Mg2ZnCd3O6 (P1)

This crystal was modelled from MgZn2O3 (Cc) by replacing 75% of the Zn by Cd in an ordered pattern.

The geometry is from r2SCAN (our DFT code, 500 eV cutoff). Single-point runs followed with the hybrid HSE06 (our DFT code). Values from PBEsol (our DFT code) follow a separate relaxation.

Computing times, on virtual CPUs of a shared AMD EPYC server
Method | k-points | One run
r2SCAN (our DFT code) | 6×6×5 | 4.2 min on 1 CPU
PBEsol (our DFT code) | 6×6×5 | 2.4 min on 1 CPU
r2SCAN+D4 (our DFT code) | 6×6×5 | 1.8 min on 1 CPU
HSE06 (our DFT code) | 3×3×3 | 83 s on 1 CPU
DD-r2SCANH (VASP) | 3×3×3 | not given
One run is the wall time to compute the 12-atom cell from scratch, at fixed geometry with those k-points, plus any analysis of its bands, orbitals and charges, which differs between methods. One run of DD-r2SCANH (VASP) leaves out the run for its permittivity.

Property | r2SCAN | HSE06 | PBEsol
Band gap (eV) | 1.21 | 2.24 | 0.72
Formation energy (eV/atom) | −1.787 | n/a | −1.615
Volume per atom (Å³) | 13.86 | n/a | 13.80
Bulk modulus (GPa) | n/a | n/a | 114
Harmonic-mean electron mass (m_e) | 0.220 | n/a | 0.159
Harmonic-mean hole mass (m_e) | n/a | n/a | 0.52

In r2SCAN the gap is direct; the valence edge is mainly O p; the conduction edge is mainly Cd s and O s. The hybrid DD-r2SCANH in the program VASP disagrees on the band gap, giving 3.04 eV.

At 0 K, r2SCAN finds no imaginary vibration at the zone centre. Its r2SCAN energy of mixing from MgZn2O3 and MgCd2O3 in the Cc structure is +11 meV/atom.

The crystal is triclinic (P1). Its primitive cell in POSCAR format:
Mg2ZnCd3O6
1.0
2.9342 -5.1111 -0.0019
2.9397 5.1143 -0.0079
-1.9858 -0.0044 5.541
O Mg Cd Zn
6 2 3 1
Direct
0.5701 0.7103 0.8931
0.729 0.5593 0.3558
0.3502 0.8778 0.3857
0.8524 0.3478 0.8947
0.1987 0.0638 0.8593
0.0356 0.1756 0.3525
0.9178 0.0782 0.9994
0.0792 0.9209 0.4979
0.7568 0.2542 0.4997
0.2448 0.7537 0.9928
0.4179 0.5787 0.4974
0.5792 0.4112 0.9978

Mg has 4 O at 1.94 to 2.01 Å; Zn has 4 O at 1.99 to 2.02 Å; Cd has 4 O at 2.17 to 2.23 Å.